Relaxed structures from a DFT study of interstitial Li in Y2O3 (Ia-3)

They can include metastable forms and reference structures, such as a clean host or a free molecule. Learned potentials proposed many of the starting structures, and made any amorphous part.

A periodic cell (LiO48Y32, charge -1), relaxed in HSE06:
81
Lattice="0 0 -10.6087 0 10.6087 0 10.6087 0 0" pbc="T T T"
Y 2.651 8.28 -10.596
Y 10.483 5.187 -10.511
Y 8.076 2.411 -10.449
O 6.619 3.892 -9.695
O 3.831 1.37 -9.576
O 9.082 9.208 -9.575
O 1.468 6.683 -9.536
O 1.129 3.81 -9.218
O 6.328 6.762 -9.245
O 4.27 9.099 -9.23
O 6.705 1.044 -9.137
O 9.814 1.21 -9.107
O 3.899 4.266 -9.12
O 9.19 6.425 -9.11
O 1.353 9.588 -9.072
Y 5.297 2.667 -8.34
Y 10.585 7.888 -8.312
Y 7.678 5.141 -8.084
Y 8.241 0.011 -7.951
Li 0.319 0.07 -7.995
Y 2.305 5.296 -7.953
Y 3.096 10.59 -7.954
Y 10.403 2.857 -7.706
Y 5.34 7.904 -7.603
O 1.385 0.933 -6.811
O 3.915 6.356 -6.796
O 6.697 9.552 -6.781
O 4.263 1.477 -6.697
O 6.314 3.817 -6.714
O 1.033 6.8 -6.666
O 9.666 9.247 -6.744
O 9.174 4.404 -6.617
O 1.45 3.929 -6.355
O 9.104 1.423 -6.338
O 6.787 6.71 -6.304
O 3.851 9.214 -6.336
Y 2.624 2.307 -5.352
Y 5.311 0.003 -5.293
Y 7.932 3.034 -5.306
Y 0.005 5.306 -5.26
Y 5.307 5.316 -5.326
Y 2.641 7.626 -5.304
Y 7.96 8.306 -5.303
Y 10.578 0.062 -5.221
O 6.781 1.387 -4.261
O 3.778 3.923 -4.286
O 9.124 6.716 -4.242
O 1.478 9.246 -4.244
O 1.059 1.519 -3.925
O 9.557 3.812 -3.911
O 4.239 6.799 -3.931
O 6.358 9.12 -3.928
O 3.915 1.04 -3.835
O 6.656 4.269 -3.823
O 1.378 6.378 -3.791
O 9.222 9.579 -3.79
Y 5.286 2.66 -2.998
Y 10.598 7.936 -2.975
Y 2.325 0 -2.657
Y 2.963 5.295 -2.653
Y 8.278 5.314 -2.657
Y 7.582 0.039 -2.625
Y 10.593 2.667 -2.31
Y 5.288 7.955 -2.321
O 9.217 1.054 -1.464
O 1.346 4.234 -1.48
O 6.643 6.359 -1.512
O 3.922 9.564 -1.491
O 6.294 1.481 -1.408
O 4.209 3.821 -1.405
O 9.522 6.786 -1.366
O 1.075 9.073 -1.381
O 1.48 1.346 -1.065
O 9.077 3.913 -1.142
O 3.768 6.7 -1.069
O 6.782 9.232 -1.059
Y 10.561 10.535 -0.113
Y 5.325 0.024 -0.032
Y 2.632 2.983 -0.003
Y 5.252 5.311 -0.015
Y 7.925 7.606 0

A periodic cell (LiO48Y32, net moment 1 μB), relaxed in HSE06:
81
Lattice="0 0 -10.6087 0 10.6087 0 10.6087 0 0" pbc="T T T"
Y 10.534 5.236 -10.562
Y 2.656 8.29 -10.602
Y 8.026 2.36 -10.514
O 3.828 1.375 -9.574
O 6.676 3.909 -9.639
O 1.469 6.686 -9.553
O 9.087 9.2 -9.567
O 1.087 3.819 -9.224
O 6.33 6.771 -9.236
O 4.266 9.114 -9.227
O 6.7 1.06 -9.124
O 9.765 1.248 -9.128
O 3.898 4.261 -9.122
O 9.198 6.376 -9.117
O 1.342 9.595 -9.073
Y 5.29 2.67 -8.326
Y 10.583 7.882 -8.315
Li 0.291 0.069 -8.009
Y 7.63 5.215 -8.023
Y 2.304 5.301 -7.956
Y 3.081 10.6 -7.955
Y 8.227 10.602 -7.953
Y 10.471 2.81 -7.658
Y 5.319 7.918 -7.604
O 1.342 0.989 -6.843
O 3.915 6.351 -6.794
O 6.688 9.542 -6.78
O 4.253 1.48 -6.692
O 6.325 3.81 -6.701
O 9.19 4.357 -6.668
O 1.029 6.792 -6.674
O 9.66 9.239 -6.745
O 9.086 1.412 -6.354
O 1.455 3.92 -6.358
O 6.803 6.684 -6.344
O 3.836 9.222 -6.34
Y 5.305 0 -5.29
Y 2.636 2.312 -5.334
Y 7.931 3.022 -5.296
Y 0 5.309 -5.267
Y 5.301 5.312 -5.313
Y 2.639 7.624 -5.306
Y 7.958 8.303 -5.305
Y 10.571 0.055 -5.22
O 6.781 1.383 -4.25
O 3.789 3.922 -4.279
O 1.474 9.248 -4.254
O 9.117 6.706 -4.249
O 1.055 1.519 -3.929
O 9.553 3.814 -3.909
O 4.244 6.798 -3.93
O 6.359 9.111 -3.931
O 3.92 1.044 -3.825
O 6.66 4.267 -3.815
O 1.379 6.369 -3.8
O 9.217 9.573 -3.799
Y 5.291 2.66 -2.99
Y 10.602 7.939 -2.989
Y 2.325 0.001 -2.659
Y 2.975 5.3 -2.653
Y 8.282 5.311 -2.653
Y 7.585 0.022 -2.636
Y 10.6 2.667 -2.308
Y 5.293 7.954 -2.316
O 9.214 1.055 -1.475
O 1.354 4.248 -1.483
O 6.654 6.354 -1.503
O 3.927 9.571 -1.489
O 6.348 1.51 -1.37
O 4.219 3.815 -1.394
O 9.54 6.787 -1.371
O 1.073 9.077 -1.388
O 1.475 1.351 -1.063
O 9.09 3.914 -1.098
O 3.782 6.699 -1.059
O 6.785 9.234 -1.053
Y 10.563 10.536 -0.118
Y 5.316 0.019 -0.024
Y 2.63 2.983 -0.002
Y 5.265 5.305 -0.013
Y 7.927 7.6 -0.002

A periodic cell (LiO48Y32, charge +1), relaxed in DD-RSH-CAM:
81
Lattice="0 0 -10.6087 0 10.6087 0 10.6087 0 0" pbc="T T T"
Y 2.634 2.993 -10.607
O 3.829 1.386 -9.567
O 6.785 3.912 -9.569
O 1.472 6.7 -9.56
O 9.102 9.208 -9.555
O 9.67 1.356 -9.154
O 1.022 3.837 -9.225
O 6.331 6.78 -9.225
O 4.25 9.13 -9.224
O 6.687 1.061 -9.139
O 3.905 4.254 -9.129
O 9.203 6.324 -9.137
O 1.33 9.607 -9.07
Y 5.297 2.671 -8.317
Y 10.579 7.87 -8.327
Y 3.08 -0.001 -7.957
Y 8.216 0.003 -7.956
Y 2.302 5.304 -7.957
Y 7.577 5.304 -7.957
Li 0.254 10.604 -7.95
Y 10.578 2.737 -7.589
Y 5.295 7.938 -7.597
O 1.331 1.002 -6.843
O 9.204 4.285 -6.777
O 3.905 6.354 -6.786
O 9.673 9.255 -6.765
O 6.689 9.547 -6.777
O 4.249 1.48 -6.691
O 6.329 3.831 -6.69
O 1.02 6.771 -6.691
O 9.104 1.402 -6.359
O 1.471 3.908 -6.356
O 6.787 6.699 -6.348
O 3.832 9.224 -6.345
Y 2.657 2.308 -5.306
Y 7.928 3.012 -5.304
Y 5.292 5.315 -5.297
Y 10.602 5.304 -5.286
Y 2.633 7.616 -5.31
Y 7.951 8.315 -5.3
Y 5.299 10.605 -5.288
Y 10.57 0.044 -5.203
O 6.777 1.382 -4.253
O 3.807 3.917 -4.266
O 9.122 6.697 -4.267
O 1.464 9.242 -4.246
O 1.056 1.505 -3.923
O 9.544 3.822 -3.918
O 4.234 6.793 -3.922
O 6.356 9.115 -3.928
O 3.919 1.045 -3.825
O 6.671 4.262 -3.821
O 1.372 6.357 -3.822
O 9.21 9.561 -3.818
Y 5.293 2.662 -3.001
Y 10.604 7.941 -3
Y 2.32 0.001 -2.651
Y 2.991 5.303 -2.654
Y 8.286 5.307 -2.654
Y 7.58 10.607 -2.652
Y -0.001 2.67 -2.306
Y 5.297 7.946 -2.308
O 9.21 1.051 -1.49
O 1.372 4.256 -1.483
O 6.67 6.346 -1.484
O 3.92 9.561 -1.482
O 6.358 1.495 -1.379
O 4.235 3.818 -1.385
O 9.547 6.785 -1.388
O 1.057 9.102 -1.382
O 1.463 1.367 -1.058
O 6.774 9.228 -1.05
O 9.12 3.911 -1.042
O 3.806 6.693 -1.042
Y 10.568 10.564 -0.103
Y 5.296 0.007 -0.019
Y 7.951 2.295 -0.003
Y 5.289 5.296 -0.008
Y 10.599 5.303 -0.018
Y 7.931 7.598 -0.007
Y 2.657 8.302 0

A periodic cell (LiO48Y32, charge -1), relaxed in DD-RSH-CAM:
81
Lattice="0 0 -10.6087 0 10.6087 0 10.6087 0 0" pbc="T T T"
Y 2.65 8.288 -10.593
Y 10.483 5.187 -10.514
Y 8.079 2.416 -10.447
O 6.608 3.888 -9.698
O 3.835 1.374 -9.572
O 9.089 9.203 -9.575
O 1.464 6.687 -9.533
O 1.135 3.815 -9.219
O 6.334 6.758 -9.24
O 4.268 9.106 -9.224
O 6.715 1.055 -9.143
O 9.826 1.197 -9.091
O 3.894 4.264 -9.127
O 9.19 6.427 -9.114
O 1.355 9.593 -9.075
Y 5.291 2.667 -8.343
Y 10.59 7.893 -8.318
Y 7.677 5.135 -8.091
Y 8.248 0.007 -7.953
Li 0.333 0.071 -7.992
Y 2.299 5.299 -7.954
Y 3.103 10.587 -7.95
Y 10.402 2.859 -7.705
Y 5.339 7.901 -7.596
O 1.392 0.92 -6.802
O 3.912 6.353 -6.787
O 9.669 9.255 -6.752
O 6.701 9.551 -6.775
O 4.26 1.472 -6.698
O 6.324 3.819 -6.721
O 1.035 6.794 -6.668
O 9.171 4.401 -6.612
O 1.445 3.924 -6.36
O 9.108 1.428 -6.343
O 6.775 6.719 -6.296
O 3.859 9.207 -6.336
Y 2.62 2.301 -5.351
Y 5.308 0.002 -5.291
Y 7.935 3.033 -5.302
Y 0.008 5.308 -5.259
Y 5.31 5.313 -5.326
Y 2.642 7.619 -5.301
Y 7.955 8.313 -5.301
Y 10.578 0.059 -5.222
O 6.773 1.39 -4.259
O 3.784 3.916 -4.285
O 9.13 6.722 -4.244
O 1.471 9.239 -4.239
O 1.057 1.512 -3.924
O 9.555 3.822 -3.906
O 4.239 6.789 -3.926
O 6.359 9.126 -3.923
O 3.907 1.042 -3.843
O 6.661 4.263 -3.829
O 1.383 6.379 -3.791
O 9.214 9.576 -3.798
Y 5.282 2.657 -3.005
Y 10.596 7.937 -2.98
Y 2.97 5.293 -2.653
Y 8.28 5.32 -2.662
Y 2.319 10.607 -2.657
Y 7.574 0.04 -2.623
Y 10.595 2.668 -2.308
Y 5.286 7.957 -2.315
O 9.211 1.062 -1.456
O 1.35 4.228 -1.476
O 6.644 6.361 -1.507
O 3.915 9.561 -1.483
O 6.285 1.472 -1.418
O 4.211 3.83 -1.408
O 9.516 6.779 -1.373
O 1.076 9.076 -1.384
O 9.077 3.912 -1.15
O 1.474 1.349 -1.068
O 3.768 6.708 -1.072
O 6.774 9.23 -1.06
Y 10.561 10.536 -0.113
Y 5.323 0.027 -0.032
Y 2.635 2.987 -0.009
Y 5.247 5.319 -0.014
Y 7.928 7.605 -0.003

A periodic cell (LiO48Y32, net moment 1 μB), relaxed in DD-RSH-CAM:
81
Lattice="0 0 -10.6087 0 10.6087 0 10.6087 0 0" pbc="T T T"
Y 10.533 5.234 -10.561
Y 2.654 8.294 -10.603
Y 8.018 2.363 -10.521
O 3.838 1.379 -9.57
O 6.669 3.91 -9.634
O 1.463 6.691 -9.55
O 9.096 9.197 -9.567
O 1.091 3.827 -9.221
O 6.335 6.765 -9.231
O 4.261 9.12 -9.224
O 6.707 1.062 -9.132
O 9.766 1.238 -9.12
O 3.896 4.258 -9.128
O 9.198 6.381 -9.124
O 1.344 9.595 -9.076
Y 5.293 2.671 -8.328
Y 10.584 7.883 -8.319
Li 0.294 0.068 -8.008
Y 7.632 5.217 -8.021
Y 2.302 5.301 -7.957
Y 3.086 10.599 -7.955
Y 8.233 10.603 -7.954
Y 10.474 2.808 -7.657
Y 5.319 7.919 -7.601
O 1.346 0.983 -6.837
O 3.913 6.354 -6.787
O 9.658 9.246 -6.752
O 6.694 9.542 -6.774
O 4.248 1.473 -6.695
O 6.33 3.819 -6.704
O 9.191 4.35 -6.663
O 1.032 6.784 -6.679
O 9.097 1.415 -6.354
O 1.449 3.916 -6.362
O 6.792 6.69 -6.343
O 3.844 9.218 -6.343
Y 5.304 0 -5.289
Y 2.634 2.307 -5.333
Y 7.933 3.024 -5.297
Y 5.3 5.31 -5.312
Y 10.606 5.309 -5.27
Y 2.64 7.619 -5.307
Y 7.952 8.306 -5.299
Y 10.574 0.048 -5.224
O 3.794 3.917 -4.276
O 6.773 1.386 -4.247
O 9.124 6.71 -4.247
O 1.468 9.242 -4.248
O 1.053 1.507 -3.929
O 9.55 3.823 -3.907
O 4.241 6.79 -3.925
O 6.357 9.12 -3.925
O 3.914 1.044 -3.833
O 6.663 4.262 -3.823
O 1.38 6.371 -3.808
O 9.214 9.571 -3.809
Y 5.288 2.659 -2.995
Y 10.602 7.938 -2.991
Y 2.32 0.001 -2.659
Y 2.977 5.301 -2.653
Y 8.284 5.311 -2.653
Y 7.582 0.021 -2.636
Y 10.599 2.668 -2.307
Y 5.292 7.954 -2.311
O 9.211 1.057 -1.465
O 1.356 4.243 -1.477
O 6.658 6.357 -1.496
O 3.92 9.568 -1.482
O 6.344 1.498 -1.378
O 4.218 3.824 -1.397
O 9.536 6.779 -1.375
O 1.071 9.088 -1.388
O 1.469 1.357 -1.069
O 9.097 3.912 -1.104
O 3.787 6.703 -1.06
O 6.777 9.231 -1.055
Y 10.567 10.544 -0.112
Y 5.315 0.018 -0.024
Y 2.631 2.988 -0.002
Y 5.266 5.307 -0.011
Y 7.929 7.599 -0.002
